Trigonal CdZnW2O6 from first principles

CdZnW2O6 was built from CdZnSn2O6 (R3; itself made from CdSnO3 by substitution) by replacing Sn by W.

Method
Structure relaxed by PBEsol in the program VASP.

Computing times, on virtual CPUs of a shared server
Method | k-points | One run
PBEsol (VASP) | 7×7×7 | 2.7 min on 2 CPUs
One run is the wall time to compute the 10-atom cell from scratch, at fixed geometry with those k-points, plus any analysis of its bands, orbitals and charges, which differs between methods.

The cell's proportions changed by 26% as it relaxed. A machine-learned potential finds that this structure, once disturbed, distorts and gains at least 11 meV per atom. The density of states is a broadened average over interpolated bands, and can be 20% or more from the value at the Fermi level itself.

Properties
Method | Formation energy (eV/atom) | Volume per atom (Å³) | Density of states at E_F (states/eV per atom)
PBEsol | −1.543 | 11.69 | 0.45

It has no band gap in PBEsol, and the states at the Fermi level are mainly W d and O p. The machine-learned potential SevenNet-l3i5 has no result, as it relaxes the crystal to another structure.

Structure
The crystal is trigonal (R3). Its primitive cell in POSCAR format:
CdZnW2O6
1.0
-5.5215 2.4719 1.4272
-5.5215 0 -2.8543
-5.5215 -2.4719 1.4272
O Zn Cd W
6 1 1 2
Direct
0.4365 0.0472 0.7906
0.2389 0.5674 0.9222
0.9222 0.2389 0.5674
0.0472 0.7906 0.4365
0.7906 0.4365 0.0472
0.5674 0.9222 0.2389
0.6417 0.6417 0.6417
0.3529 0.3529 0.3529
0.1632 0.1632 0.1632
0.8394 0.8394 0.8394